Relaxed structures: Au2Cu3InSn6

One point defect at a time was put into Au2Cu3InSn6: Cu vacancy (next to 2 Au and 6 Sn); Cu-on-Sn antisite (site 1 of 3); Sn vacancy (site 2 of 3). The perfect cell has 36 atoms. Its lattice was held, and the atoms relaxed.

A neutral Cu vacancy (next to 2 Au and 6 Sn) in Au2Cu3InSn6 (P-3m1), 36-atom cell, relaxed in r2SCAN:
{"group": "P-31m", "cell": {"a": 7.484, "c": 15.998}, "sites": [["Au", "2e", 0, 0, 0.3415], ["Au", "4h", "1/3", "2/3", 0.3378], ["Cu", "2d", "1/3", "2/3", 0.5], ["Cu", "2e", 0, 0, 0.1713], ["Cu", "4h", "1/3", "2/3", 0.1713], ["In", "1a", 0, 0, 0], ["In", "2c", "1/3", "2/3", 0], ["Sn", "6k", 0, 0.3235, 0.5723], ["Sn", "6k", 0, 0.3323, 0.2486], ["Sn", "6k", 0, 0.3334, 0.8891]]}

A neutral Cu vacancy (next to 2 Au and 6 Sn) in Au2Cu3InSn6 (P-3m1), 36-atom cell, relaxed in PBEsol:
{"group": "P-31m", "cell": {"a": 7.449, "c": 15.851}, "sites": [["Au", "2e", 0, 0, 0.3413], ["Au", "4h", "1/3", "2/3", 0.3373], ["Cu", "2d", "1/3", "2/3", 0.5], ["Cu", "2e", 0, 0, 0.1713], ["Cu", "4h", "1/3", "2/3", 0.1712], ["In", "1a", 0, 0, 0], ["In", "2c", "1/3", "2/3", 0], ["Sn", "6k", 0, 0.3242, 0.5727], ["Sn", "6k", 0, 0.332, 0.2497], ["Sn", "6k", 0, 0.3335, 0.89]]}

A neutral Cu-on-Sn antisite (site 1 of 3) in Au2Cu3InSn6 (P-3m1), 36-atom cell, relaxed in r2SCAN:
{"group": "P31m", "cell": {"a": 7.484, "c": 15.998}, "sites": [["Au", "3c", 0, 0.3324, 0.6639], ["Au", "3c", 0, 0.3377, 0.3344], ["Cu", "1a", 0, 0, 0.1319], ["Cu", "3c", 0, 0.3276, 0.832], ["Cu", "3c", 0, 0.3329, 0.4991], ["Cu", "3c", 0, 0.3372, 0.1697], ["In", "3c", 0, 0.2676, 0.0083], ["Sn", "1a", 0, 0, 0.4243], ["Sn", "1a", 0, 0, 0.7574], ["Sn", "2b", "1/3", "2/3", 0.1013], ["Sn", "2b", "1/3", "2/3", 0.424], ["Sn", "2b", "1/3", "2/3", 0.753], ["Sn", "3c", 0, 0.6529, 0.8922], ["Sn", "3c", 0, 0.6665, 0.5723], ["Sn", "3c", 0, 0.6734, 0.2381]]}

A neutral Cu-on-Sn antisite (site 1 of 3) in Au2Cu3InSn6 (P-3m1), 36-atom cell, relaxed in PBEsol:
{"group": "P31m", "cell": {"a": 7.449, "c": 15.851}, "sites": [["Au", "3c", 0, 0.3321, 0.6643], ["Au", "3c", 0, 0.3371, 0.3341], ["Cu", "1a", 0, 0, 0.1336], ["Cu", "3c", 0, 0.3238, 0.8326], ["Cu", "3c", 0, 0.3331, 0.4991], ["Cu", "3c", 0, 0.3387, 0.1692], ["In", "3c", 0, 0.2634, 0.0083], ["Sn", "1a", 0, 0, 0.4235], ["Sn", "1a", 0, 0, 0.7559], ["Sn", "2b", "1/3", "2/3", 0.0981], ["Sn", "2b", "1/3", "2/3", 0.4233], ["Sn", "2b", "1/3", "2/3", 0.7521], ["Sn", "3c", 0, 0.6474, 0.8939], ["Sn", "3c", 0, 0.6662, 0.5732], ["Sn", "3c", 0, 0.6738, 0.2387]]}

A neutral Sn vacancy (site 2 of 3) in Au2Cu3InSn6 (P-3m1), 36-atom cell, relaxed in r2SCAN:
{"group": "P31m", "cell": {"a": 7.484, "c": 15.998}, "sites": [["Au", "3c", 0, 0.6633, 0.663], ["Au", "3c", 0, 0.6636, 0.3345], ["Cu", "3c", 0, 0.6532, 0.1698], ["Cu", "3c", 0, 0.6624, 0.4986], ["Cu", "3c", 0, 0.6706, 0.83], ["In", "3c", 0, 0.6442, 0.0022], ["Sn", "1a", 0, 0, 0.5735], ["Sn", "1a", 0, 0, 0.8992], ["Sn", "2b", "1/3", "2/3", 0.247], ["Sn", "2b", "1/3", "2/3", 0.5703], ["Sn", "2b", "1/3", "2/3", 0.8884], ["Sn", "3c", 0, 0.3125, 0.1157], ["Sn", "3c", 0, 0.3247, 0.4226], ["Sn", "3c", 0, 0.332, 0.7529]]}

A neutral Sn vacancy (site 2 of 3) in Au2Cu3InSn6 (P-3m1), 36-atom cell, relaxed in PBEsol:
{"group": "P31m", "cell": {"a": 7.449, "c": 15.851}, "sites": [["Au", "3c", 0, 0.6627, 0.6631], ["Au", "3c", 0, 0.6656, 0.3342], ["Cu", "3c", 0, 0.6484, 0.1696], ["Cu", "3c", 0, 0.6628, 0.4984], ["Cu", "3c", 0, 0.6723, 0.8301], ["In", "3c", 0, 0.6383, 0.002], ["Sn", "1a", 0, 0, 0.5742], ["Sn", "1a", 0, 0, 0.903], ["Sn", "2b", "1/3", "2/3", 0.2484], ["Sn", "2b", "1/3", "2/3", 0.5711], ["Sn", "2b", "1/3", "2/3", 0.8874], ["Sn", "3c", 0, 0.3064, 0.116], ["Sn", "3c", 0, 0.326, 0.422], ["Sn", "3c", 0, 0.3313, 0.7517]]}
